Relaxed structures: ZnSnAs2

In ZnSnAs2, one Zn atom in 8 was replaced by Fe, Ni or Ge. All runs used one cell of 32 atoms, in which the atoms and the lattice relaxed.

Fe substituting for Zn in ZnSnAs2 (I-42d), 1 in 8, spin-polarized, relaxed in r2SCAN:
{"group": "I-4", "cell": {"a": 8.311, "c": 23.414}, "sites": [["As", "8g", 0.011, 0.7388, 0.8125], ["As", "8g", 0.0113, 0.2378, 0.5629], ["As", "8g", 0.0117, 0.7356, 0.3116], ["As", "8g", 0.012, 0.2389, 0.0623], ["Fe", "2c", 0, 0.5, 0.25], ["Sn", "4e", 0, 0, 0.2504], ["Sn", "4f", 0, 0.5, 0.5005], ["Sn", "8g", 0.2489, 0.7495, 0.1251], ["Zn", "2a", 0, 0, 0], ["Zn", "2b", 0, 0, 0.5], ["Zn", "2d", 0, 0.5, 0.75], ["Zn", "8g", 0.2498, 0.2499, 0.1252]]}

Fe substituting for Zn in ZnSnAs2 (I-42d), 1 in 8, spin-polarized, relaxed in PBEsol (doubtful):
{"group": "I-4", "cell": {"a": 8.225, "c": 23.486}, "sites": [["As", "8g", 0.0114, 0.7376, 0.8126], ["As", "8g", 0.0128, 0.2347, 0.5636], ["As", "8g", 0.0138, 0.2379, 0.0619], ["As", "8g", 0.0159, 0.7228, 0.3096], ["Fe", "2c", 0, 0.5, 0.25], ["Sn", "4e", 0, 0, 0.2506], ["Sn", "4f", 0, 0.5, 0.5015], ["Sn", "8g", 0.2463, 0.2529, 0.3745], ["Zn", "2a", 0, 0, 0], ["Zn", "2b", 0, 0, 0.5], ["Zn", "2d", 0, 0.5, 0.75], ["Zn", "8g", 0.2484, 0.2502, 0.1254]]}

Ni substituting for Zn in ZnSnAs2 (I-42d), 1 in 8, spin-polarized, relaxed in r2SCAN:
{"group": "I-4", "cell": {"a": 8.275, "c": 23.385}, "sites": [["As", "8g", 0.0109, 0.739, 0.8125], ["As", "8g", 0.0116, 0.2394, 0.0623], ["As", "8g", 0.0118, 0.2359, 0.5638], ["As", "8g", 0.014, 0.7261, 0.3083], ["Ni", "2c", 0, 0.5, 0.25], ["Sn", "4e", 0, 0, 0.2505], ["Sn", "4f", 0, 0.5, 0.5015], ["Sn", "8g", 0.2456, 0.252, 0.3736], ["Zn", "2a", 0, 0, 0], ["Zn", "2b", 0, 0, 0.5], ["Zn", "2d", 0, 0.5, 0.75], ["Zn", "8g", 0.2479, 0.2519, 0.126]]}

Ni substituting for Zn in ZnSnAs2 (I-42d), 1 in 8, spin-polarized, relaxed in PBEsol:
{"group": "I-4", "cell": {"a": 8.213, "c": 23.425}, "sites": [["As", "8g", 0.0116, 0.7381, 0.8123], ["As", "8g", 0.013, 0.2347, 0.5638], ["As", "8g", 0.013, 0.2379, 0.0624], ["As", "8g", 0.0166, 0.7208, 0.3084], ["Ni", "2c", 0, 0.5, 0.25], ["Sn", "4e", 0, 0, 0.2511], ["Sn", "4f", 0, 0.5, 0.5014], ["Sn", "8g", 0.2444, 0.2523, 0.3737], ["Zn", "2a", 0, 0, 0], ["Zn", "2b", 0, 0, 0.5], ["Zn", "2d", 0, 0.5, 0.75], ["Zn", "8g", 0.2482, 0.2513, 0.1259]]}

Ge substituting for Zn in ZnSnAs2 (I-42d), 1 in 8, relaxed in r2SCAN:
{"group": "I-4", "cell": {"a": 8.385, "c": 23.459}, "sites": [["As", "8g", 0.0119, 0.239, 0.0615], ["As", "8g", 0.0122, 0.7372, 0.8127], ["As", "8g", 0.0124, 0.2362, 0.5633], ["As", "8g", 0.0125, 0.7418, 0.3127], ["Ge", "2c", 0, 0.5, 0.25], ["Sn", "4e", 0, 0, 0.2481], ["Sn", "4f", 0, 0.5, 0.5014], ["Sn", "8g", 0.2471, 0.2483, 0.8757], ["Zn", "2a", 0, 0, 0], ["Zn", "2b", 0, 0, 0.5], ["Zn", "2d", 0, 0.5, 0.75], ["Zn", "8g", 0.2462, 0.753, 0.8759]]}

Ge substituting for Zn in ZnSnAs2 (I-42d), 1 in 8, relaxed in PBEsol:
{"group": "I-4", "cell": {"a": 8.351, "c": 23.374}, "sites": [["As", "8g", 0.0129, 0.238, 0.0613], ["As", "8g", 0.0134, 0.7356, 0.8127], ["As", "8g", 0.0135, 0.2345, 0.5634], ["As", "8g", 0.0138, 0.7419, 0.3131], ["Ge", "2c", 0, 0.5, 0.25], ["Sn", "4e", 0, 0, 0.2478], ["Sn", "4f", 0, 0.5, 0.5017], ["Sn", "8g", 0.2471, 0.2481, 0.8758], ["Zn", "2a", 0, 0, 0], ["Zn", "2b", 0, 0, 0.5], ["Zn", "2d", 0, 0.5, 0.75], ["Zn", "8g", 0.2461, 0.7534, 0.876]]}
